TlV3O8 (P21/m)

The starting structure is Materials Project mp-18996.

Method
VASP relaxed the atoms and the lattice in PBE+U, with PBE PAW potentials (O, V_pv, Tl_d), a 520 eV cutoff, Gaussian smearing of 0.05 eV, U = 3.25 eV on V d and 5×3×3 k-points along the computed cell's own vectors. r2SCAN was run once at that geometry, with no U, from the same starting spins. The spins are collinear and spin–orbit coupling is left out, so no moment has an orbital part. An atom's moment is the part within a sphere round it, so the atoms' moments needn't add up to the cell's.

Computing times, on virtual CPUs of a shared server
Method | k-points | Work | Runs | Total CPU time
PBE+U (VASP) | 5×3×3 | 1 cell of 24 atoms, relaxed | 7 | 3.6 h
r2SCAN (VASP) | 5×3×3 | 1 cell of 24 atoms, fixed geometry | 1 | 67 min
A total includes any relaxation, mostly from another method's geometry, and further runs for band edges, spin states, other properties or references, whose cells and meshes can differ.

The PBE+U formation energy is against the pure elements, each relaxed by the same method but with no U on V. It includes the fitted corrections of Wang et al. (2021) that the Materials Project uses: −0.687 eV for each O and −1.700 eV for each V. In a test on known compounds, such values lay typically 0.05 eV per atom from measured enthalpies, and over 0.18 in one case of ten. It doesn't show whether the crystal is stable against other compounds.

Structure
The crystal is monoclinic, P21/m (No. 11), with a = 5.170 Å, b = 8.780 Å, c = 8.224 Å, β = 101.8°. These and the sites are of the conventional cell, and the computed one has 24 atoms.

Element | Site | Position | Spin moment in PBE+U (μB) | Spin moment in r2SCAN (μB)
O | 4f | 0.8631, 0.1052, 0.2937 | 0.00 | 0.00
O | 4f | 0.3983, 0.5515, 0.1712 | 0.00 | 0.00
O | 2e | 0.0672, 3/4, 0.4034 | 0.00 | 0.00
O | 4f | 0.3300, 0.0905, 0.4976 | 0.00 | 0.00
O | 2e | 0.3958, 1/4, 0.2563 | 0.00 | 0.00
V | 4f | 0.5416, 0.0581, 0.3246 | 0.00 | 0.00
V | 2e | 0.0761, 1/4, 0.4380 | 0.00 | 0.00
Tl | 2e | 0.0054, 1/4, 0.9477 | 0.00 | 0.00

Results
Property | Method and value
Net spin moment of the 24-atom cell | PBE+U gives 0.00 μB, r2SCAN gives 0.01 μB
Formation energy | PBE+U gives −2.199 eV/atom
Volume | PBE+U gives 15.23 Å³ per atom

In PBE+U the state given has no atom with a moment of 0.1 μB or more, and a gap at the computed k-points. Its spins started with sizes of 3 μB on V. The crystal was first relaxed from a start with parallel spins, and two other patterns of signs were then tried at that geometry. Both ended with much the same moments as the first. An order that wasn't tried may lie lower. The relaxation kept the symmetry of the atoms and their starting spins. Any distortions of under 0.02 Å were then averaged out.